Crystal record: Pr3Ni2Ga2 (Pbcm)

The starting structure is Materials Project mp-1193804.

VASP relaxed the atoms and the lattice in PBE, with PBE PAW potentials (Ni_pv, Ga_d, Pr_3), a 520 eV cutoff, Gaussian smearing of 0.1 eV and 5×3×2 k-points along the computed cell's own vectors. The spins are collinear and spin–orbit coupling is left out, so no moment has an orbital part. An atom's moment is the part within a sphere round it, so the atoms' moments needn't add up to the cell's.

Computing times, on virtual CPUs of a shared Intel Xeon server
Method | k-points | Work | Runs | Total CPU time
PBE (VASP) | 5×3×2 | 1 cell of 28 atoms, relaxed | 5 | 9.8 h
A total includes any relaxation, mostly from another method's geometry, and further runs for band edges, spin states, other properties or references, whose cells and meshes can differ.

The 4f electrons of Pr are frozen in the core, as in Pr³⁺, so no computed moment includes theirs. By Hund's rules the free ion has 3.2 μB, from spin and orbit together, and a crystal's field can lower that. The PBE formation energy is against the pure elements, each relaxed by the same method, and has no fitted corrections. In a test on known compounds, such values lay typically 0.05 eV per atom from measured enthalpies, and over 0.18 in one case of ten. It doesn't show whether the crystal is stable against other compounds.

The crystal is orthorhombic (Pbcm). Its 28-atom cell in JSON:
{"lattice_angstrom": [[5.7354, 0.0, 0.0], [0.0, 8.1941, 0.0], [0.0, 0.0, 13.1151]], "species": ["Ni", "Ni", "Ni", "Ni", "Ni", "Ni", "Ni", "Ni", "Ga", "Ga", "Ga", "Ga", "Ga", "Ga", "Ga", "Ga", "Pr", "Pr", "Pr", "Pr", "Pr", "Pr", "Pr", "Pr", "Pr", "Pr", "Pr", "Pr"], "fractional": [[0.6164, 0.0323, 0.5878], [0.3836, 0.9677, 0.0878], [0.6164, 0.4677, 0.4122], [0.3836, 0.5323, 0.9122], [0.3836, 0.9677, 0.4122], [0.6164, 0.0323, 0.9122], [0.3836, 0.5323, 0.5878], [0.6164, 0.4677, 0.0878], [0.8359, 0.1017, 0.75], [0.1641, 0.8983, 0.25], [0.8359, 0.3983, 0.25], [0.1641, 0.6017, 0.75], [0.3578, 0.25, 0.5], [0.6422, 0.75, 0.0], [0.6422, 0.75, 0.5], [0.3578, 0.25, 0.0], [0.1501, 0.8955, 0.5985], [0.8499, 0.1045, 0.0985], [0.1501, 0.6045, 0.4015], [0.8499, 0.3955, 0.9015], [0.8499, 0.1045, 0.4015], [0.1501, 0.8955, 0.9015], [0.8499, 0.3955, 0.5985], [0.1501, 0.6045, 0.0985], [0.3498, 0.2485, 0.75], [0.6502, 0.7515, 0.25], [0.3498, 0.2515, 0.25], [0.6502, 0.7485, 0.75]]}

Spin moments in μB, without the 4f electrons of Pr, in the same order of atoms:
PBE: 0.00 0.00 0.00 0.00 0.00 0.00 0.00 0.00 0.00 0.00 0.00 0.00 0.00 0.00 0.00 0.00 0.00 0.00 0.00 0.00 0.00 0.00 0.00 0.00 0.00 0.00 0.00 0.00

Net spin moment of the 28-atom cell, without the 4f electrons of Pr: PBE gives 0.00 μB
Formation energy: PBE gives −0.484 eV/atom
Volume: PBE gives 22.01 Å³ per atom

In PBE the state given has no atom with a moment of 0.1 μB or more, and no gap or one of under 0.1 eV. Its spins started with sizes of 1.5 μB on Ni. The crystal was first relaxed from a start with parallel spins, and two other patterns of signs were then tried at that geometry. Both ended with much the same moments as the first. An order that wasn't tried may lie lower. The relaxation kept the symmetry of the atoms and their starting spins. Any distortions of under 0.02 Å were then averaged out.